Relaxed structures: Ni2HfGe2

Films of Ni2HfGe2 with (100) faces were cut to different thicknesses. Each has the bulk's composition, and bare surfaces. Indices refer to the conventional cell of the ordered crystal (P4/nmm). The in-plane lattice was held at the bulk's, and all atoms relaxed.

Ni2HfGe2 (P4/nmm), relaxed in PBEsol:
{"group": "P4/nmm", "origin": 2, "cell": {"a": 3.755, "c": 10.124}, "sites": [["Ge", "2b", 0.25, 0.75, 0.5], ["Ge", "2c", 0.25, 0.25, 0.1365], ["Hf", "2c", 0.25, 0.25, 0.7689], ["Ni", "2a", 0.25, 0.75, 0], ["Ni", "2c", 0.25, 0.25, 0.3585]]}

Ni2HfGe2 (P4/nmm), relaxed in r2SCAN+rVV10:
{"group": "P4/nmm", "origin": 2, "cell": {"a": 3.752, "c": 10.15}, "sites": [["Ge", "2b", 0.25, 0.75, 0.5], ["Ge", "2c", 0.25, 0.25, 0.137], ["Hf", "2c", 0.25, 0.25, 0.7699], ["Ni", "2a", 0.25, 0.75, 0], ["Ni", "2c", 0.25, 0.25, 0.359]]}

The (100) surface of Ni2HfGe2 (P4/nmm), 3.8 Å film, relaxed in r2SCAN:
10
Lattice="3.7646 0 0 0 10.1848 0 0 0 14.8777" pbc="T T F"
Ge 1.882 5.201 5.965
Ni 0 3.98 6.466
Ge 0 1.647 6.711
Hf 0 6.977 6.826
Ni 0 9.509 7.277
Ni 1.882 0.675 7.601
Hf 1.882 3.208 8.052
Ge 1.882 8.538 8.166
Ni 1.882 6.205 8.412
Ge 0 4.983 8.913

The (100) surface of Ni2HfGe2 (P4/nmm), 3.8 Å film, relaxed in PBEsol:
10
Lattice="3.755 0 0 0 10.1239 0 0 0 14.8777" pbc="T T F"
Ge 1.878 5.179 5.97
Ni 0 3.96 6.474
Ge 0 1.636 6.686
Hf 0 6.948 6.827
Ni 0 9.453 7.279
Ni 1.878 0.671 7.599
Hf 1.878 3.176 8.051
Ge 1.878 8.488 8.192
Ni 1.878 6.164 8.404
Ge 0 4.944 8.907

The (100) surface of Ni2HfGe2 (P4/nmm), 3.8 Å film, relaxed in r2SCAN+rVV10:
10
Lattice="3.7525 0 0 0 10.1495 0 0 0 14.8777" pbc="T T F"
Ge 1.876 5.183 5.963
Ni 0 3.968 6.473
Ge 0 1.642 6.694
Hf 0 6.958 6.819
Ni 0 9.478 7.274
Ni 1.876 0.672 7.604
Hf 1.876 3.192 8.059
Ge 1.876 8.507 8.184
Ni 1.876 6.182 8.405
Ge 0 4.966 8.915

The (100) surface of Ni2HfGe2 (P4/nmm), 5.6 Å film, relaxed in r2SCAN:
15
Lattice="3.7646 0 0 0 10.1848 0 0 0 16.7554" pbc="T T F"
Ge 1.882 5.294 6.031
Ni 0 3.871 6.381
Ge 0 1.513 6.467
Hf 0 7.268 6.763
Ni 1.882 0.248 6.864
Ni 0 0.019 8.378
Hf 1.882 2.58 8.378
Ge 0 4.897 8.378
Ni 1.882 6.205 8.378
Ge 1.882 8.611 8.378
Ni 1.882 0.248 9.891
Hf 0 7.268 9.992
Ge 0 1.513 10.289
Ni 0 3.871 10.375
Ge 1.882 5.294 10.724

The (100) surface of Ni2HfGe2 (P4/nmm), 5.6 Å film, relaxed in PBEsol:
15
Lattice="3.755 0 0 0 10.1239 0 0 0 16.7554" pbc="T T F"
Ge 1.878 5.26 6.063
Ni 0 3.833 6.389
Ge 0 1.492 6.466
Ni 1.878 0.209 6.838
Hf 0 7.265 6.768
Ni 0 0.02 8.378
Hf 1.878 2.569 8.378
Ge 0 4.88 8.378
Ni 1.878 6.195 8.378
Ge 1.878 8.571 8.378
Ni 1.878 0.209 9.918
Hf 0 7.265 9.987
Ge 0 1.492 10.289
Ni 0 3.833 10.367
Ge 1.878 5.26 10.693

The (100) surface of Ni2HfGe2 (P4/nmm), 5.6 Å film, relaxed in r2SCAN+rVV10:
15
Lattice="3.7525 0 0 0 10.1495 0 0 0 16.7554" pbc="T T F"
Ge 1.876 5.282 6.043
Ni 0 3.854 6.384
Ge 0 1.502 6.453
Ni 1.876 0.216 6.833
Hf 0 7.267 6.763
Ni 0 0.05 8.378
Hf 1.876 2.536 8.378
Ge 0 4.881 8.378
Ni 1.876 6.199 8.378
Ge 1.876 8.593 8.378
Ni 1.876 0.216 9.923
Hf 0 7.267 9.993
Ge 0 1.502 10.303
Ni 0 3.854 10.371
Ge 1.876 5.282 10.712

The (100) surface of Ni2HfGe2 (P4/nmm), 7.5 Å film, relaxed in r2SCAN:
20
Lattice="3.7646 0 0 0 10.1848 0 0 0 18.6332" pbc="T T F"
Ge 0 1.41 6.33
Ge 1.882 5.339 6.256
Ni 0 3.797 6.469
Ni 1.882 0.117 6.655
Hf 0 7.512 6.903
Hf 1.882 2.412 8.17
Ni 0 0.015 8.311
Ge 0 5.116 8.326
Ni 1.882 6.526 8.524
Ge 1.882 8.804 8.456
Ni 0 3.659 10.109
Ge 0 1.381 10.177
Ge 1.882 5.069 10.308
Ni 1.882 10.169 10.322
Hf 0 7.773 10.463
Hf 1.882 2.673 11.73
Ni 0 10.067 11.978
Ni 1.882 6.388 12.164
Ge 1.882 8.774 12.304
Ge 0 4.846 12.377

The (100) surface of Ni2HfGe2 (P4/nmm), 7.5 Å film, relaxed in PBEsol:
20
Lattice="3.755 0 0 0 10.1239 0 0 0 18.6332" pbc="T T F"
Ge 0 1.289 6.281
Ge 1.878 5.256 6.302
Ni 0 3.651 6.526
Ni 1.878 10.101 6.614
Hf 0 7.534 6.93
Hf 1.878 2.338 8.134
Ge 0 5.088 8.311
Ni 0 10.108 8.295
Ni 1.878 6.492 8.533
Ge 1.878 8.75 8.52
Ge 0 1.374 10.113
Ni 0 3.632 10.1
Ni 1.878 0.015 10.339
Ge 1.878 5.035 10.322
Hf 0 7.786 10.499
Hf 1.878 2.59 11.703
Ni 0 0.023 12.019
Ni 1.878 6.473 12.107
Ge 0 4.868 12.331
Ge 1.878 8.835 12.352

The (100) surface of Ni2HfGe2 (P4/nmm), 7.5 Å film, relaxed in r2SCAN+rVV10:
20
Lattice="3.7525 0 0 0 10.1495 0 0 0 18.6332" pbc="T T F"
Ge 0 1.382 6.329
Ge 1.876 5.315 6.267
Ni 0 3.765 6.473
Ni 1.876 0.077 6.65
Hf 0 7.508 6.902
Hf 1.876 2.402 8.169
Ni 0 0.01 8.313
Ge 0 5.097 8.321
Ni 1.876 6.502 8.525
Ge 1.876 8.769 8.473
Ni 0 3.648 10.108
Ge 0 1.381 10.16
Ge 1.876 5.053 10.312
Ni 1.876 10.139 10.32
Hf 0 7.747 10.464
Hf 1.876 2.641 11.731
Ni 0 10.072 11.983
Ni 1.876 6.385 12.16
Ge 1.876 8.767 12.304
Ge 0 4.834 12.366
